Crystal record: WMoC2S2 (Cm)

The starting structure is that of WP2 (C2/m), with P replaced by equal parts of C and S and half of the W replaced by Mo in one ordered arrangement.

Method
Structure relaxed by LDA in the program Quantum ESPRESSO.

Computing times, on virtual CPUs of a shared server
Method | k-points | One run
LDA (Quantum ESPRESSO) | 11×11×7 | 1.8 min on 8 CPUs
One run is the wall time to compute the 6-atom cell from scratch, at fixed geometry with those k-points, plus any analysis of its bands, orbitals and charges, which differs between methods.

The density of states is a broadened average over interpolated bands, and can be 20% or more from the value at the Fermi level itself. The formation energy's elemental references include diamond-cubic C and the S8 molecule.

Structure
data_WMoC2S2
_symmetry_space_group_name_H-M 'Cm'
_symmetry_Int_Tables_number 8
_cell_length_a 7.249
_cell_length_b 3.708
_cell_length_c 5.798
_cell_angle_alpha 90
_cell_angle_beta 113.56
_cell_angle_gamma 90
loop_
_atom_site_label
_atom_site_fract_x
_atom_site_fract_y
_atom_site_fract_z
C1 0.5365 0 0.4056
C2 0.466 0 0.6002
S1 0.8433 0 0.9334
S2 0.1567 0 0.0647
Mo1 0.8029 0 0.3286
W1 0.1946 0 0.6675

Properties
Formation energy (eV/atom): LDA gives 0.306
Volume per atom (Å³): LDA gives 11.90
Density of states at E_F (states/eV per atom): LDA gives 0.36

It has no band gap in LDA, and the states at the Fermi level are mainly Mo d and W d. The machine-learned potential SevenNet-l3i5 has no result, as it relaxes the parent to another structure.

Stability
In LDA it is unstable against its elements.